Relaxed structures: CuCrOS

One point defect at a time was put into CuCrOS: O vacancy (site 1 of 2); Cr vacancy (6-fold site). The perfect cell has 32 atoms. Its lattice was held, and the atoms relaxed.

A neutral O vacancy (site 1 of 2) in CuCrOS (Pm), 32-atom cell, spin-polarized, relaxed in PBEsol (VASP):
31
Lattice="3.7715 2.1775 -6.5037 -5.5622 -3.2113 -4.9122 -7.8487 2.8168 0.7957" pbc="T T T"
O -0.897 -0.518 -9.757
O -3.938 -0.386 -9.472
Cr -2.335 0.429 -8.706
Cr -5.327 0.578 -8.355
Cr -8.645 0.58 -7.911
S -0.58 1.553 -7.655
S -5.231 -1.291 -6.961
S -2.052 -1.185 -7.045
S -3.628 1.524 -7.026
S -6.794 1.538 -6.86
S -8.343 -1.088 -6.231
Cu 0.975 2.029 -6.14
Cu -1.458 2.071 -5.708
Cu -4.055 -0.216 -5.43
Cu -5.604 2.647 -5.344
Cu -4.68 -2.702 -5.162
Cu -0.056 -0.032 -4.89
Cu -6.784 0.519 -4.912
Cu -10.063 -0.587 -4.635
O -1.62 2.789 -3.991
O -4.59 2.81 -3.764
O -3.185 0.028 -3.748
Cr 1.929 1.114 -3.527
O -6.244 0.019 -3.195
O -9.417 0.045 -2.952
Cr -1.616 1.027 -3.003
Cr -2.923 -1.688 -2.676
Cr -4.449 1.126 -2.648
Cr -7.767 0.904 -2.207
S -1.182 -0.682 -1.457
S -6.02 2.144 -1.253

A neutral Cr vacancy (6-fold site) in CuCrOS (Pm), 32-atom cell, spin-polarized, relaxed in PBEsol (VASP):
31
Lattice="3.7715 2.1775 -6.5037 -5.5622 -3.2113 -4.9122 -7.8487 2.8168 0.7957" pbc="T T T"
O -0.911 -0.526 -9.682
O -3.981 -0.183 -9.463
Cr 0.807 0.466 -9.099
Cr -2.38 0.503 -8.699
Cr -5.333 0.525 -8.354
Cr -8.603 0.505 -7.903
S -0.568 1.538 -7.54
S -2.025 -1.169 -7.009
S -3.674 1.544 -7.034
S -5.283 -1.225 -6.809
S -6.801 1.556 -6.745
S -8.348 -1.137 -6.239
Cu 0.961 2.15 -6.059
Cu -0.281 -0.162 -5.903
Cu -1.885 3.053 -5.808
Cu -3.605 -0.414 -5.49
Cu -5.506 2.573 -5.263
Cu -4.732 -2.732 -5.103
Cu -6.147 -0.343 -5.012
Cu -10.01 -0.099 -4.694
O -0.365 -0.211 -4.024
O -1.548 2.732 -3.98
O -4.435 2.672 -3.755
O -3.184 0.027 -3.652
O -6.257 0.11 -3.184
Cr -1.513 0.899 -3.028
O -9.417 0.046 -2.857
Cr -4.498 1.147 -2.646
Cr -7.827 1.057 -2.232
S -1.222 -0.706 -1.33
S -5.989 2.065 -1.101
